Relaxed structures: LaGd3O6

In LaGd3O6, one O atom in 18 (site 1 of 6) was replaced by N, P or As. All runs used one cell of 30 atoms, in which the atoms and the lattice relaxed.

N substituting for O (site 1 of 6) in LaGd3O6 (Pm), 1 in 18, spin-polarized, relaxed in PBE:
30
Lattice="6.018 -3.7865 -0.0022 0.0014 -3.788 -6.6134 6.0242 7.5828 -0.0052" pbc="T T T"
O 3.868 -1.892 -5.558
Gd 7.579 -1.876 -5.601
O 9.881 -1.889 -5.583
O 9.901 1.892 -5.569
Gd 1.563 -1.902 -5.549
Gd 7.596 1.893 -5.539
O 2.085 -3.789 -4.386
La 4.594 -3.786 -4.376
O 8.036 -3.771 -4.433
La 4.61 0.008 -4.404
O 8.062 -0.009 -4.404
La 10.624 -0.006 -4.366
O 5.962 -1.884 -3.188
O 5.981 1.891 -3.207
O 5.976 5.686 -3.199
Gd 1.508 0.016 -2.225
O 3.829 0.014 -2.199
Gd 7.529 -0.005 -2.175
O 9.87 -0.014 -2.162
Gd 7.544 3.804 -2.167
O 9.862 3.811 -2.15
O 2.12 -1.859 -1.098
Gd 4.523 -1.859 -1.136
O 2.134 1.88 -1.097
Gd 4.538 1.878 -1.118
O 8.177 1.895 -1.135
Gd 10.557 1.895 -1.14
O 6.033 0.042 -0.123
O 6.076 3.75 -0.079
N 0.034 -0.007 -0.024

P substituting for O (site 1 of 6) in LaGd3O6 (Pm), 1 in 18, spin-polarized, relaxed in PBE:
30
Lattice="6.1994 -3.7584 -0.002 -0.0004 -3.7647 -6.6967 6.2543 7.6074 -0.0424" pbc="T T T"
Gd 7.824 -1.837 -5.786
O 10.338 1.95 -5.671
O 10.083 -1.989 -5.629
Gd 1.865 -1.918 -5.576
Gd 8.085 1.979 -5.581
O 4.134 -1.84 -5.535
O 7.673 -3.745 -4.565
O 8.223 0.016 -4.49
La 5.112 0.079 -4.527
O 2.31 -3.777 -4.374
La 4.887 -3.803 -4.336
La 10.87 -0.029 -4.336
O 6.187 2.01 -3.275
O 6.182 -1.752 -3.067
O 6.051 5.504 -3.132
O 3.912 0.109 -2.477
Gd 1.671 0.159 -2.316
Gd 7.748 0.006 -2.174
O 10.087 -0.003 -2.2
Gd 7.787 3.9 -2.24
O 10.203 3.896 -2.222
Gd 4.616 -1.713 -1.243
Gd 10.772 1.899 -1.213
O 8.446 1.967 -1.22
O 2.203 -1.75 -1.108
O 2.338 1.918 -1.051
Gd 4.737 1.91 -1.13
O 6.134 0.157 -0.439
O 6.272 3.634 -0.158
P 0.05 -0.029 -0.002

As substituting for O (site 1 of 6) in LaGd3O6 (Pm), 1 in 18, spin-polarized, relaxed in PBE:
30
Lattice="6.2437 -3.7562 -0.0056 0.0072 -3.757 -6.7121 6.299 7.604 -0.0561" pbc="T T T"
As 0.045 -3.771 -6.705
Gd 7.873 -1.835 -5.818
O 10.421 1.947 -5.712
O 10.133 -2.004 -5.65
Gd 1.936 -1.905 -5.583
Gd 8.185 1.977 -5.622
O 4.195 -1.838 -5.54
O 7.691 -3.747 -4.585
La 5.18 0.094 -4.555
O 8.263 0.022 -4.51
O 2.339 -3.78 -4.385
La 4.938 -3.814 -4.339
La 10.92 -0.038 -4.332
O 6.207 2.028 -3.26
O 6.229 -1.738 -3.07
O 6.051 5.475 -3.135
O 3.939 0.121 -2.515
Gd 1.708 0.18 -2.336
Gd 7.825 3.902 -2.271
O 10.267 3.898 -2.254
Gd 7.789 0.005 -2.179
O 10.129 -0.003 -2.208
Gd 4.632 -1.698 -1.278
Gd 10.808 1.897 -1.236
O 8.491 1.978 -1.237
O 2.222 -1.74 -1.133
Gd 4.782 1.917 -1.138
O 2.368 1.922 -1.047
O 6.175 0.173 -0.47
O 6.311 3.615 -0.167
